Relaxed structures: Bi2Sb2Se3TeS2

In a sheet of Bi2Sb2Se3TeS2, every Sb atom was replaced by Sc, As or In. Each began in the structure of Bi2Sb2Se3TeS2, and the atoms and the in-plane lattice relaxed within its symmetry.

A sheet of Bi2Sb2Se3TeS2, relaxed in PBE (VASP):
10
Lattice="7.125 0 0 0 4.111 0 0 0 20.2051" pbc="T T F"
Te 6.014 2.056 6.451
S 2.309 0 7.05
Bi 4.75 0 8.27
Sb 1.21 2.056 8.442
S 0.029 0 10.207
Se 3.538 2.056 10.232
Bi 2.321 0 12.103
Sb 5.983 2.056 12.058
Se 4.842 0 13.586
Se 1.067 2.056 13.699

A sheet of Bi2Sc2Se3TeS2, relaxed in PBE (VASP):
10
Lattice="7.0058 0 0 0 3.992 0 0 0 20.2275" pbc="T T F"
Te 6.101 1.996 6.56
S 2.143 0 7.346
Bi 4.688 0 8.246
Sc 1.241 1.996 8.624
S 6.984 0 10.229
Se 3.509 1.996 10.274
Sc 5.829 1.996 11.887
Bi 2.299 0 12.247
Se 4.853 0 13.383
Se 0.885 1.996 13.633

A sheet of Bi2As2Se3TeS2, unstable to distortion according to a learned potential, relaxed in PBE (VASP):
10
Lattice="6.9943 0 0 0 3.9817 0 0 0 20.022" pbc="T T F"
Te 6.117 1.991 6.474
S 2.186 0 7.117
Bi 4.713 0 8.246
As 1.22 1.991 8.411
S 0.051 0 10.092
Se 3.456 1.991 10.148
Bi 2.188 0 11.916
As 5.86 1.991 12.026
Se 4.835 0 13.378
Se 0.849 1.991 13.556

A sheet of Bi2In2Se3TeS2, relaxed in PBE (VASP):
10
Lattice="7.2482 0 0 0 4.0563 0 0 0 20.296" pbc="T T F"
S 2.961 0 6.625
Te 6.447 2.028 6.838
In 1.872 2.028 7.683
Bi 5.034 0 8.629
Se 3.169 2.028 10.023
S 6.734 0 10.816
Bi 2.135 0 12.203
In 5.947 2.028 12.439
Se 4.548 0 13.682
Se 1.018 2.028 13.845

A sheet of Bi2As2Se3TeS2, held on the lattice of Bi2Sb2Se3TeS2, relaxed in PBE (VASP):
10
Lattice="7.1235 0 0 0 4.111 0 0 0 20.2051" pbc="T T F"
Te 6.174 2.056 6.634
S 2.23 0 7.243
Bi 4.752 0 8.328
As 1.258 2.056 8.535
S 0.119 0 10.134
Se 3.466 2.056 10.225
Bi 2.217 0 11.938
As 5.999 2.056 12.109
Se 4.974 0 13.387
Se 0.867 2.056 13.566
